Relaxed structures: AgInOS

In AgInOS, every In atom was replaced by Sc, Ga or Sb. Each began in the structure of AgInOS, and the atoms and the lattice relaxed within its symmetry.

AgScOS (P3m1), held on the lattice of AgInOS, relaxed in PBEsol (VASP):
{"group": "P3m1", "cell": {"a": 3.728, "c": 6.374}, "sites": [["Ag", "1a", 0, 0, 0.0365], ["O", "1a", 0, 0, 0.4185], ["S", "1b", "1/3", "2/3", 0.838], ["Sc", "1b", "1/3", "2/3", 0.4677]]}
